Relaxed structures: SiO2

Biaxial strain was applied to SiO2 in the (0001) plane. Positive strain is tensile. The atoms and the rest of the lattice relaxed, so that the only stress is the imposed one.

SiO2 (P3121), -2% biaxial strain in the (0001) plane, relaxed in PBEsol (VASP):
{"group": "P3_121", "cell": {"a": 4.859, "c": 5.473}, "sites": [["O", "6c", 0.1327, 0.7231, 0.4459], ["Si", "3a", 0, 0.4649, "2/3"]]}

SiO2 (P3121), -3% biaxial strain in the (0001) plane, relaxed in PBEsol (VASP):
{"group": "P3_121", "cell": {"a": 4.81, "c": 5.486}, "sites": [["O", "6c", 0.1261, 0.7184, 0.4431], ["Si", "3a", 0, 0.4624, "2/3"]]}

SiO2 (P3121), -3% biaxial strain in the (0001) plane, other dimensions held, relaxed in PBEsol (VASP):
{"group": "P3_121", "cell": {"a": 4.81, "c": 5.453}, "sites": [["O", "6c", 0.1245, 0.7171, 0.4417], ["Si", "3a", 0, 0.4614, "2/3"]]}
